Monoclinic HfPtS2Te2 from first principles

HfPtS2Te2 was built from SnPtS2Te2 (Cm; itself made from SnS2 by substitution) by replacing Sn by Hf.

How was it computed?
Structure relaxed by PBEsol in the program VASP. Relaxed separately: the machine-learned potential PET-MAD-S 1.6.

Computing times, on virtual CPUs of a shared server
Method | k-points | One run
PBEsol (VASP) | 5×5×5 | 4.6 min on 2 CPUs
PET-MAD-S 1.6 | n/a | under 1 s on 1 CPU
One run is the wall time to compute the 12-atom cell from scratch, at fixed geometry with those k-points, plus any analysis of its bands, orbitals and charges, which differs between methods.

The density of states is a broadened average over interpolated bands, and can be 20% or more from the value at the Fermi level itself. The formation energy's elemental references include the S8 molecule.

Where are the atoms?
{"space_group": "Cm (No. 8)", "abc_angstrom": [12.184, 7.661, 7.461], "angles": [90, 125.64, 90], "sites": [["S", "2a", 0.3452, 0, 0.5874], ["S", "4b", 0.1295, 0.2667, 0.6184], ["S", "2a", 0.9129, 0, 0.6443], ["Hf", "2a", 0.5851, 0, 0.7884], ["Hf", "2a", 0.6717, 0, 0.4207], ["Te", "2a", 0.3645, 0, 0.1376], ["Te", "2a", 0.8817, 0, 0.1644], ["Te", "4b", 0.1103, 0.2399, 0.1061], ["Pt", "4b", 0.3796, 0.2453, 0.4041]]}

What does the calculation predict?
Method | Formation energy (eV/atom) | Volume per atom (Å³) | Bulk modulus (GPa) | Density of states within 0.4 eV of E_F (states/eV per atom)
PBEsol | −0.745 | 23.58 | n/a | 0.26
PET-MAD-S 1.6 | −0.858 | 25.38 | 36 | n/a

It has no band gap in PBEsol, and the states at the Fermi level are mainly Te p and Pt d.

What is known of its stability?
At 0 K, PET-MAD-S 1.6 finds no imaginary vibration at the zone centre.